Relaxed structures: InGaS2

One point defect at a time was put into InGaS2: S vacancy (next to 3 In); In vacancy; O interstitial. The perfect cell has 28 atoms. Its lattice was held, and the atoms relaxed.

A neutral S vacancy (next to 3 In) in InGaS2 (R3m), 28-atom cell, relaxed in PBE+D3(BJ) (Quantum ESPRESSO):
{"group": "R3", "cell": {"a": 9.847, "c": 23.577}, "sites": [["Ga", "3a", 0, 0, 0.6851], ["Ga", "9b", 0.0455, 0.2331, 0.3532], ["Ga", "9b", 0.1444, 0.7167, 0.6848], ["In", "3a", 0, 0, 0.5736], ["In", "9b", 0.0382, 0.203, 0.2408], ["In", "9b", 0.1482, 0.7244, 0.5734], ["S", "3a", 0, 0, 0.4006], ["S", "9b", 0.0494, 0.2368, 0.0622], ["S", "9b", 0.0595, 0.2504, 0.8545], ["S", "9b", 0.1431, 0.7144, 0.3951], ["S", "9b", 0.1447, 0.7271, 0.1885]]}

A neutral In vacancy in InGaS2 (R3m), 28-atom cell, spin-polarized, relaxed in PBE+D3(BJ) (Quantum ESPRESSO):
27
Lattice="5.5825 -1.0743 -7.8591 1.8608 -5.3717 7.8591 -3.7216 -4.2974 -7.8591" pbc="T T T"
S 1.858 -5.17 -11.594
Ga 1.89 -7.347 -10.709
Ga 0.02 -4.197 -10.407
Ga 3.67 -4.199 -10.385
In 1.85 -7.716 -8.132
In 0.02 -4.296 -7.775
In 3.65 -4.358 -7.74
In 5.54 -1.257 -7.724
S -1.779 -5.651 -6.661
S 3.547 -2.179 -6.662
S 3.588 -8.673 -6.619
S 1.788 -5.675 -6.645
S 3.712 -4.116 -3.831
S -1.785 -7.437 -3.679
S -0.089 -4.174 -3.682
S 1.856 -0.834 -3.723
S 1.943 -7.294 -3.369
S 5.493 -7.301 -3.36
Ga 1.824 -3.019 -2.86
Ga -0.045 -6.288 -2.515
Ga 3.714 -6.024 -2.458
In 1.846 -3.394 -0.275
S 3.683 -5.255 -0.23
In 0.021 -6.562 0.13
S 0.084 -4.323 1.232
S 1.888 -7.582 1.32
Ga 1.911 -5.229 5.359

A neutral O interstitial in InGaS2 (R3m), 28-atom cell, relaxed in PBE+D3(BJ) (Quantum ESPRESSO):
29
Lattice="5.5825 -1.0743 -7.8591 1.8608 -5.3717 7.8591 -3.7216 -4.2974 -7.8591" pbc="T T T"
S 1.885 -5.396 -11.595
Ga 3.861 -4.452 -10.668
Ga 1.813 -7.553 -10.568
Ga 0.092 -4.254 -10.533
In 3.672 -4.231 -8.065
In 1.766 -7.493 -7.948
In -0.062 -4.226 -7.898
S 3.615 -8.598 -6.694
S -1.967 -5.306 -6.699
S 1.852 -5.314 -6.727
S 3.631 -2.105 -6.75
S -1.907 -7.519 -3.761
S 0.108 -4.413 -3.79
S 3.67 -4.271 -3.766
S 2.018 -1.054 -3.788
S 5.772 -7.639 -3.731
S 1.812 -7.516 -3.745
Ga -0.046 -6.514 -2.702
Ga 1.872 -3.175 -2.729
O 4.887 -7.128 -2.408
Ga 3.254 -6.183 -2.449
In 7.346 -6.411 -0.189
In -0.09 -6.429 -0.067
In 1.797 -3.164 -0.096
In 3.493 -6.312 0.156
S -0.08 -4.245 1.147
S 3.636 -4.123 1.319
S 1.675 -7.51 1.376
Ga 2.035 -5.394 5.058
